Relaxed structures: Cd2AsCl

Biaxial strain was applied to Cd2AsCl in the (0001) plane. Positive strain is tensile. Indices refer to the conventional cell of the ordered crystal (R3m). The atoms and the rest of the lattice relaxed, so that the only stress is the imposed one.

Cd2AsCl (R3m), relaxed in PBEsol (VASP):
{"group": "R3m", "cell": {"a": 4.416, "c": 20.46}, "sites": [["As", "3a", 0, 0, 0.8651], ["Cd", "3a", 0, 0, 0.5205], ["Cd", "3a", 0, 0, 0.989], ["Cl", "3a", 0, 0, 0.3754]]}

Cd2AsCl (R3m), -2.4% biaxial strain in the (0001) plane, relaxed in PBEsol (VASP):
{"group": "R3m", "cell": {"a": 4.31, "c": 20.957}, "sites": [["As", "3a", 0, 0, 0.8674], ["Cd", "3a", 0, 0, 0.518], ["Cd", "3a", 0, 0, 0.988], ["Cl", "3a", 0, 0, 0.3766]]}

Cd2AsCl (R3m), -1.2% biaxial strain in the (0001) plane, relaxed in PBEsol (VASP):
{"group": "R3m", "cell": {"a": 4.363, "c": 20.697}, "sites": [["As", "3a", 0, 0, 0.8661], ["Cd", "3a", 0, 0, 0.5196], ["Cd", "3a", 0, 0, 0.9884], ["Cl", "3a", 0, 0, 0.376]]}

Cd2AsCl (R3m), +1.2% biaxial strain in the (0001) plane, relaxed in PBEsol (VASP):
{"group": "R3m", "cell": {"a": 4.469, "c": 20.225}, "sites": [["As", "3a", 0, 0, 0.8641], ["Cd", "3a", 0, 0, 0.5215], ["Cd", "3a", 0, 0, 0.9894], ["Cl", "3a", 0, 0, 0.375]]}
